Computed properties of WNbSi2 (Pmc21)

WNbSi2 was derived from WTiSi2 (Pmc21; itself made from TiSi by substitution) by replacing Ti by Nb.

PBE: plane-wave DFT, gave the structure
SevenNet-0: machine-learned potential, relaxed for itself

Computing times, on virtual CPUs of a shared Intel Xeon (Granite Rapids) server
Method | k-points | One run
PBE | 10×8×6 | 2.5 min on 1 CPU
SevenNet-0 | n/a | under 1 s on 1 CPU
One run is the wall time to compute the 8-atom cell from scratch, at fixed geometry with those k-points, plus any analysis of its bands, orbitals and charges, which differs between methods.

The density of states is a broadened average over interpolated bands, and can be 20% or more from the value at the Fermi level itself.

Formation energy (eV/atom): PBE gives −0.270, SevenNet-0 gives −0.433
Volume per atom (Å³): PBE gives 14.98, SevenNet-0 gives 15.04
Bulk modulus (GPa): SevenNet-0 gives 201
Density of states at E_F (states/eV per atom): PBE gives 0.69

It has no band gap in PBE, and the states at the Fermi level are mainly Nb d and W d.

At 0 K, SevenNet-0 finds a vibration that is very soft or unstable.

{"space_group": "Pmc21 (No. 26)", "abc_angstrom": [4.131, 4.84, 5.993], "angles": [90, 90, 90], "sites": [["Si", "2a", 0, 0.3954, 0.0447], ["Si", "2b", 0.5, 0.0983, 0.9544], ["Nb", "2b", 0.5, 0.3932, 0.3221], ["W", "2a", 0, 0.1061, 0.6788]]}